Relaxed structures: KNbO3

The amount of Cs in KNbO3 was varied, by putting it in place of one K atom in cells of 30 and 20 atoms. In each cell the atoms and the lattice relaxed.

Cs substituting for K in KNbO3 (Amm2), 16.7% Cs, relaxed in HSE06:
30
Lattice="-3.9463 -0.0006 5.8478 -3.9463 0.0006 -5.8478 0 -8.6959 2.9247" pbc="T T T"
Cs -3.946 0.001 -5.833
O -3.946 -5.744 -3.03
O -3.946 0 -3.03
K -3.946 -2.893 -2.875
Nb -5.915 0 -2.773
Nb -1.977 0 -2.773
O -5.887 -1.409 -1.594
O -2.006 -1.409 -1.594
O -3.946 -2.944 -0.135
K -3.946 -5.81 0.048
K -3.946 0 0.052
Nb -5.908 -2.935 0.158
Nb -1.985 -2.935 0.158
O -5.887 -7.287 1.331
O -2.006 -7.287 1.331
O -5.909 -4.326 1.356
O -1.984 -4.326 1.356
O -5.872 -1.547 1.368
O -2.021 -1.547 1.368
O -3.946 -5.757 2.794
O -3.946 0 2.796
K -3.946 -2.88 2.988
Nb -5.907 -5.762 3.083
Nb -1.985 -5.762 3.083
O -5.875 -7.148 4.293
O -2.018 -7.148 4.293
O -5.91 -4.37 4.28
O -1.983 -4.37 4.28
O -3.946 -2.947 5.747
K -3.946 -5.809 5.913

Cs substituting for K in KNbO3 (Amm2), 16.7% Cs, relaxed in PBEsol:
30
Lattice="-3.971 0.0013 5.762 -3.971 -0.0013 -5.762 0 -8.6002 2.8791" pbc="T T T"
Cs -3.971 -0.001 -5.757
O -3.971 -5.683 -2.975
O -3.971 -0.002 -2.956
K -3.971 -2.865 -2.853
Nb -5.954 0 -2.767
Nb -1.988 0 -2.767
O -5.926 -1.425 -1.548
O -2.016 -1.425 -1.548
O -3.971 -2.903 -0.118
K -3.971 -5.741 0.028
K -3.971 0.001 0.034
Nb -5.946 -2.891 0.116
Nb -1.996 -2.891 0.116
O -5.925 -7.177 1.332
O -2.017 -7.177 1.332
O -5.943 -4.297 1.348
O -1.998 -4.297 1.348
O -5.912 -1.494 1.368
O -2.03 -1.494 1.368
O -3.971 -5.702 2.771
O -3.971 0.001 2.771
K -3.971 -2.854 2.923
Nb -5.945 -5.708 2.996
Nb -1.997 -5.708 2.996
O -5.915 -7.106 4.248
O -2.027 -7.106 4.248
O -5.949 -4.303 4.229
O -1.993 -4.303 4.229
O -3.971 -2.914 5.676
K -3.971 -5.738 5.803

Cs substituting for K in KNbO3 (Amm2), 16.7% Cs, relaxed in r2SCAN:
30
Lattice="-3.9723 0.0003 5.8225 -3.9723 -0.0003 -5.8225 0 -8.6732 2.9109" pbc="T T T"
Cs -3.972 0 -5.813
O -3.972 -5.727 -3.01
O -3.972 -0.001 -3
K -3.972 -2.888 -2.875
Nb -5.955 0 -2.777
Nb -1.99 0 -2.777
O -5.925 -1.423 -1.576
O -2.02 -1.423 -1.576
O -3.972 -2.934 -0.128
K -3.972 -5.793 0.036
K -3.972 0 0.042
Nb -5.946 -2.923 0.139
Nb -1.998 -2.923 0.139
O -5.924 -7.251 1.335
O -2.021 -7.251 1.335
O -5.945 -4.326 1.355
O -1.999 -4.326 1.355
O -5.908 -1.526 1.373
O -2.036 -1.526 1.373
O -3.972 -5.745 2.79
O -3.972 0.001 2.792
Nb -5.946 -5.75 3.05
Nb -1.999 -5.75 3.05
K -3.972 -2.876 2.963
O -5.912 -7.146 4.285
O -2.033 -7.146 4.285
O -5.949 -4.347 4.266
O -1.996 -4.347 4.266
O -3.972 -2.942 5.731
K -3.972 -5.79 5.875

Cs substituting for K in KNbO3 (Amm2), 25% Cs, relaxed in HSE06:
{"group": "Fmm2", "cell": {"a": 7.89, "b": 11.689, "c": 11.795}, "sites": [["Cs", "4a", 0, 0, 0.0012], ["K", "4a", 0, 0, 0.5051], ["K", "8c", 0, 0.2494, 0.756], ["Nb", "8b", 0.25, 0.25, 0.015], ["Nb", "8d", 0.2493, 0, 0.2638], ["O", "4a", 0, 0, 0.2407], ["O", "4a", 0, 0, 0.7389], ["O", "8c", 0, 0.2491, 0.489], ["O", "16e", 0.2452, 0.132, 0.6168], ["O", "16e", 0.2461, 0.1206, 0.3633]]}

Cs substituting for K in KNbO3 (Amm2), 25% Cs, relaxed in PBEsol:
{"group": "Fmm2", "cell": {"a": 7.95, "b": 11.529, "c": 11.584}, "sites": [["Cs", "4a", 0, 0, 0.0003], ["K", "4a", 0, 0, 0.5033], ["K", "8c", 0, 0.2496, 0.7538], ["Nb", "8b", 0.25, 0.25, 0.0111], ["Nb", "8d", 0.2496, 0, 0.2605], ["O", "4a", 0, 0, 0.2436], ["O", "4a", 0, 0, 0.74], ["O", "8c", 0, 0.2483, 0.4907], ["O", "16e", 0.2458, 0.1292, 0.6184], ["O", "16e", 0.2468, 0.1236, 0.3652]]}

Cs substituting for K in KNbO3 (Amm2), 25% Cs, relaxed in r2SCAN:
{"group": "Fmm2", "cell": {"a": 7.95, "b": 11.641, "c": 11.721}, "sites": [["Cs", "4a", 0, 0, 0.0006], ["K", "4a", 0, 0, 0.504], ["K", "8c", 0, 0.2495, 0.7547], ["Nb", "8b", 0.25, 0.25, 0.0131], ["Nb", "8d", 0.2494, 0, 0.2622], ["O", "4a", 0, 0, 0.2425], ["O", "4a", 0, 0, 0.7395], ["O", "8c", 0, 0.2485, 0.4899], ["O", "16e", 0.2452, 0.1306, 0.6177], ["O", "16e", 0.2462, 0.1223, 0.3642]]}
